Relaxed structures: In3AlO6

In In3AlO6, a fraction x of the In atoms was replaced by Ga. Every composition used one cell of 10 atoms with 3 of these sites, and the atoms and the lattice relaxed.

In3AlO6 (R3), relaxed in LDA (Quantum ESPRESSO):
{"group": "R3", "cell": {"a": 5.279, "c": 13.887}, "sites": [["Al", "3a", 0, 0, 0.3494], ["In", "3a", 0, 0, 0.135], ["In", "3a", 0, 0, 0.6409], ["In", "3a", 0, 0, 0.8574], ["O", "9b", 0.0004, 0.6266, 0.0824], ["O", "9b", 0.0587, 0.3799, 0.9234]]}

In2GaAlO6 (R3), relaxed in LDA (Quantum ESPRESSO):
{"group": "R3", "cell": {"a": 5.124, "c": 13.88}, "sites": [["Al", "3a", 0, 0, 0.3471], ["Ga", "3a", 0, 0, 0.6497], ["In", "3a", 0, 0, 0.135], ["In", "3a", 0, 0, 0.8615], ["O", "9b", 0.0194, 0.3026, 0.2571], ["O", "9b", 0.0474, 0.7027, 0.4119]]}

InGa2AlO6 (R3), relaxed in LDA (Quantum ESPRESSO):
{"group": "R3", "cell": {"a": 5.029, "c": 13.487}, "sites": [["Al", "3a", 0, 0, 0.6507], ["Ga", "3a", 0, 0, 0.3514], ["Ga", "3a", 0, 0, 0.8599], ["In", "3a", 0, 0, 0.1376], ["O", "9b", 0.0065, 0.6849, 0.2537], ["O", "9b", 0.0614, 0.3675, 0.4131]]}

Ga3AlO6 (R3), relaxed in LDA (Quantum ESPRESSO):
{"group": "R3", "cell": {"a": 4.904, "c": 13.215}, "sites": [["Al", "3a", 0, 0, 0.6494], ["Ga", "3a", 0, 0, 0.1446], ["Ga", "3a", 0, 0, 0.3552], ["Ga", "3a", 0, 0, 0.859], ["O", "9b", 0.0042, 0.3001, 0.7473], ["O", "9b", 0.0138, 0.6979, 0.25]]}
